Relaxed structures: Pb2CdSSe2

In Pb2CdSSe2, a fraction x of the S atoms was replaced by Te. Every composition used one cell of 12 atoms with 2 of these sites, and the atoms and the lattice relaxed.

Pb2CdSSe2 (C2), relaxed in HSE06 (VASP):
{"group": "C2", "cell": {"a": 7.315, "b": 12.571, "c": 4.17, "beta": 124.73}, "sites": [["Cd", "2a", 0, 0.6743, 0], ["Pb", "2a", 0, 0.3335, 0], ["Pb", "2a", 0, 0.9941, 0], ["S", "2b", 0, 0.8159, 0.5], ["Se", "2b", 0, 0.1644, 0.5], ["Se", "2b", 0, 0.5177, 0.5]]}

Pb2CdSSe2 (C2), relaxed in PBEsol (VASP) (doubtful: it relaxed to a cell whose proportions differ from the given one's by over 8%):
{"group": "C2", "cell": {"a": 7.24, "b": 12.425, "c": 4.134, "beta": 124.81}, "sites": [["Cd", "2a", 0, 0.6744, 0], ["Pb", "2a", 0, 0.3344, 0], ["Pb", "2a", 0, 0.9923, 0], ["S", "2b", 0, 0.8161, 0.5], ["Se", "2b", 0, 0.1643, 0.5], ["Se", "2b", 0, 0.5185, 0.5]]}

Pb2CdSSe2 (started in C2), relaxed in r2SCAN (VASP):
{"group": "Imm2", "cell": {"a": 4.171, "b": 6.015, "c": 12.6}, "sites": [["Cd", "2a", 0, 0, 0.6741], ["Pb", "2a", 0, 0, 0.3338], ["Pb", "2a", 0, 0, 0.9936], ["S", "2b", 0, 0.5, 0.3159], ["Se", "2b", 0, 0.5, 0.0181], ["Se", "2b", 0, 0.5, 0.6646]]}

Pb2CdSSe2 (C2), relaxed in MS-PBEl (VASP):
{"group": "C2", "cell": {"a": 7.345, "b": 12.618, "c": 4.186, "beta": 124.68}, "sites": [["Cd", "2a", 0, 0.6741, 0], ["Pb", "2a", 0, 0.3338, 0], ["Pb", "2a", 0, 0.9943, 0], ["S", "2b", 0, 0.8161, 0.5], ["Se", "2b", 0, 0.1645, 0.5], ["Se", "2b", 0, 0.5172, 0.5]]}

Pb2CdSSe2 (started in C2), relaxed in WC (SIESTA):
{"group": "Imm2", "cell": {"a": 4.154, "b": 5.962, "c": 12.499}, "sites": [["Cd", "2a", 0, 0, 0.6747], ["Pb", "2a", 0, 0, 0.3349], ["Pb", "2a", 0, 0, 0.9914], ["S", "2b", 0, 0.5, 0.3152], ["Se", "2b", 0, 0.5, 0.0198], ["Se", "2b", 0, 0.5, 0.6641]]}

Pb4Cd2TeSSe4 (C2), relaxed in r2SCAN (VASP):
{"group": "C2", "cell": {"a": 7.477, "b": 12.814, "c": 7.455, "beta": 110.7}, "sites": [["Cd", "4c", 0.2345, 0.0822, 0.7334], ["Pb", "4c", 0.2339, 0.915, 0.2585], ["Pb", "4c", 0.2416, 0.746, 0.749], ["S", "2b", 0, 0.9328, 0.5], ["Se", "2a", 0, 0.0852, 0], ["Se", "2a", 0, 0.7415, 0], ["Se", "2b", 0, 0.2324, 0.5], ["Se", "2b", 0, 0.5836, 0.5], ["Te", "2a", 0, 0.4381, 0]]}

Pb4Cd2TeSSe4 (C2), relaxed in MS-PBEl (VASP):
{"group": "C2", "cell": {"a": 7.498, "b": 12.821, "c": 7.484, "beta": 110.68}, "sites": [["Cd", "4c", 0.2354, 0.0807, 0.7282], ["Pb", "4c", 0.233, 0.915, 0.2552], ["Pb", "4c", 0.2427, 0.746, 0.7503], ["S", "2b", 0, 0.9302, 0.5], ["Se", "2a", 0, 0.0846, 0], ["Se", "2a", 0, 0.7442, 0], ["Se", "2b", 0, 0.2317, 0.5], ["Se", "2b", 0, 0.5854, 0.5], ["Te", "2a", 0, 0.4403, 0]]}

Pb4Cd2TeSSe4 (C2), relaxed in WC (SIESTA):
{"group": "C2", "cell": {"a": 7.409, "b": 12.692, "c": 7.395, "beta": 110.46}, "sites": [["Cd", "4c", 0.2356, 0.0835, 0.7364], ["Pb", "4c", 0.2346, 0.9143, 0.2582], ["Pb", "4c", 0.2409, 0.7488, 0.7462], ["S", "2b", 0, 0.9346, 0.5], ["Se", "2a", 0, 0.0861, 0], ["Se", "2a", 0, 0.7359, 0], ["Se", "2b", 0, 0.2336, 0.5], ["Se", "2b", 0, 0.5809, 0.5], ["Te", "2a", 0, 0.4359, 0]]}

Pb2CdTeSe2 (C2), relaxed in HSE06 (VASP):
{"group": "C2", "cell": {"a": 7.611, "b": 12.938, "c": 4.289, "beta": 124.27}, "sites": [["Cd", "2a", 0, 0.6558, 0], ["Pb", "2a", 0, 0.0103, 0], ["Pb", "2a", 0, 0.3336, 0], ["Se", "2b", 0, 0.1695, 0.5], ["Se", "2b", 0, 0.5138, 0.5], ["Te", "2b", 0, 0.8171, 0.5]]}

Pb2CdTeSe2 (C2), relaxed in PBEsol (VASP) (doubtful: it relaxed to a cell whose proportions differ from the given one's by over 8%):
{"group": "C2", "cell": {"a": 7.53, "b": 12.767, "c": 4.257, "beta": 124.42}, "sites": [["Cd", "2a", 0, 0.3441, 0], ["Pb", "2a", 0, 0.6649, 0], ["Pb", "2a", 0, 0.9905, 0], ["Se", "2b", 0, 0.487, 0.5], ["Se", "2b", 0, 0.8303, 0.5], ["Te", "2b", 0, 0.1832, 0.5]]}

Pb2CdTeSe2 (started in C2), relaxed in r2SCAN (VASP):
{"group": "Imm2", "cell": {"a": 4.294, "b": 6.296, "c": 12.967}, "sites": [["Cd", "2a", 0, 0, 0.656], ["Pb", "2a", 0, 0, 0.0102], ["Pb", "2a", 0, 0, 0.3339], ["Se", "2b", 0, 0.5, 0.0136], ["Se", "2b", 0, 0.5, 0.6692], ["Te", "2b", 0, 0.5, 0.3171]]}

Pb2CdTeSe2 (C2), relaxed in MS-PBEl (VASP):
{"group": "C2", "cell": {"a": 7.631, "b": 12.942, "c": 4.301, "beta": 124.28}, "sites": [["Cd", "2a", 0, 0.3435, 0], ["Pb", "2a", 0, 0.6667, 0], ["Pb", "2a", 0, 0.9907, 0], ["Se", "2b", 0, 0.4861, 0.5], ["Se", "2b", 0, 0.8306, 0.5], ["Te", "2b", 0, 0.1823, 0.5]]}

Pb2CdTeSe2 (started in C2), relaxed in WC (SIESTA):
{"group": "Imm2", "cell": {"a": 4.276, "b": 6.218, "c": 12.851}, "sites": [["Cd", "2a", 0, 0, 0.6561], ["Pb", "2a", 0, 0, 0.0087], ["Pb", "2a", 0, 0, 0.336], ["Se", "2b", 0, 0.5, 0.0136], ["Se", "2b", 0, 0.5, 0.6696], ["Te", "2b", 0, 0.5, 0.316]]}
